Crystal record: MgYPd4Sn2 (R-3m)

The starting structure is a calculated one from the Alexandria database (agm004792247).

Our DFT code relaxed the cell in r2SCAN, with our DFT code's soft PAW datasets, plane waves to 500 eV, Gaussian smearing of 0.1 eV. That geometry also served for the hybrid HISS (our DFT code). A copy was also relaxed with PBEsol (our DFT code) and the machine-learned potential MACE-MPA-0.

Computing times, on virtual CPUs of a shared AMD EPYC server
Method | k-points | One run
r2SCAN (our DFT code) | 9×9×9 | 93 s on 1 CPU
r2SCAN (VASP) | 9×9×9 | not given
PBEsol (our DFT code) | 9×9×9 | 52 s on 1 CPU
r2SCAN+SOC (our DFT code) | 9×9×9 | 67 s on 4 CPUs
HSE06 (our DFT code) | 9×9×9 | 43 s on 16 CPUs
HISS (our DFT code) | 9×9×9 | 52 s on 16 CPUs
MACE-MPA-0 | n/a | under 1 s on 1 CPU
One run is the wall time to compute the 8-atom cell from scratch, at fixed geometry with those k-points, plus any analysis of its bands, orbitals and charges, which differs between methods.

HISS tends to make a metal's bands too wide and its moments too large, so a GGA is often nearer to measurement. HISS is a doubly range-separated hybrid on PBE, with exact exchange only at middle range. The density of states is a broadened average over interpolated bands, and can be 20% or more from the value at the Fermi level itself.

Trigonal, R-3m (No. 166, hexagonal axes), with a = 4.627 Å, c = 23.481 Å
Mg 3b (0, 0, 1/2)
Y 3a (0, 0, 0)
Pd 6c (0, 0, 0.1278), 6c (0, 0, 0.3870)
Sn 6c (0, 0, 0.2476)

Property | r2SCAN | PBEsol | MACE-MPA-0 | HISS
Formation energy (eV/atom) | −0.766 | −0.780 | −0.762 | n/a
Volume per atom (Å³) | 18.14 | 17.70 | 18.40 | n/a
Bulk modulus (GPa) | n/a | 121 | 99 | n/a
Density of states at E_F (states/eV per atom) | 0.39 | 0.40 | n/a | 0.32
Shear modulus (GPa) | n/a | 35 | 29 | n/a
Debye temperature from elasticity (K) | n/a | 251 | 230 | n/a
Highest phonon at Γ (cm⁻¹) | n/a | 276 | 252 | n/a

It has no band gap in r2SCAN. It has none in HSE06 or HISS either.

At 0 K, PBEsol finds no imaginary vibration at the zone centre, though MACE-MPA-0 finds it unstable, with imaginary vibration in a supercell of 64 atoms (down to 31i cm⁻¹).